Relaxed structures: LiAl

Films of LiAl with (110) faces were cut to different thicknesses. Each has the bulk's composition, and bare surfaces. The in-plane lattice was held at the bulk's, and all atoms relaxed.

The (110) surface of LiAl (Fd-3m), 4.5 Å film, relaxed in PBEsol (GPAW):
8
Lattice="4.483 0 0 0 6.3399 0 0 0 15.2368" pbc="T T F"
Li 0 1.707 6.304
Li 2.242 6.218 6.304
Al 2.242 3.268 6.661
Al 0 4.657 6.661
Al 0 0.098 8.576
Al 2.242 1.487 8.576
Li 0 3.048 8.933
Li 2.242 4.877 8.933

The (110) surface of LiAl (Fd-3m), 6.7 Å film, relaxed in PBEsol (GPAW):
12
Lattice="4.483 0 0 0 6.3399 0 0 0 17.4737" pbc="T T F"
Li 0 1.665 6.312
Li 2.242 6.26 6.312
Al 2.242 3.242 6.538
Al 0 4.683 6.538
Al 0 0.006 8.737
Al 2.242 1.579 8.737
Li 0 3.117 8.737
Li 2.242 4.808 8.737
Al 2.242 3.242 10.935
Al 0 4.683 10.935
Li 0 1.665 11.161
Li 2.242 6.26 11.161

The (110) surface of LiAl (Fd-3m), 8.9 Å film, relaxed in PBEsol (GPAW):
16
Lattice="4.483 0 0 0 6.3399 0 0 0 19.7105" pbc="T T F"
Li 0 1.665 6.296
Li 2.242 6.26 6.296
Al 2.242 3.244 6.509
Al 0 4.681 6.509
Al 2.242 1.592 8.668
Al 0 6.333 8.668
Li 0 3.168 8.764
Li 2.242 4.757 8.764
Li 0 1.587 10.947
Li 2.242 6.338 10.947
Al 2.242 3.163 11.042
Al 0 4.762 11.042
Al 0 0.074 13.201
Al 2.242 1.511 13.201
Li 0 3.09 13.414
Li 2.242 4.835 13.414

The (110) surface of LiAl (Fd-3m), 11.2 Å film, relaxed in PBEsol (GPAW):
20
Lattice="4.483 0 0 0 6.3399 0 0 0 21.9473" pbc="T T F"
Li 0 1.677 6.303
Li 2.242 6.248 6.303
Al 2.242 3.253 6.513
Al 0 4.671 6.513
Al 0 0 8.664
Al 2.242 1.585 8.664
Li 0 3.151 8.769
Li 2.242 4.774 8.769
Li 2.242 0.04 10.974
Li 0 1.545 10.974
Al 2.242 3.141 10.974
Al 0 4.784 10.974
Li 0 3.151 13.178
Li 2.242 4.774 13.178
Al 0 0 13.283
Al 2.242 1.585 13.283
Al 2.242 3.253 15.434
Al 0 4.671 15.434
Li 0 1.677 15.644
Li 2.242 6.248 15.644
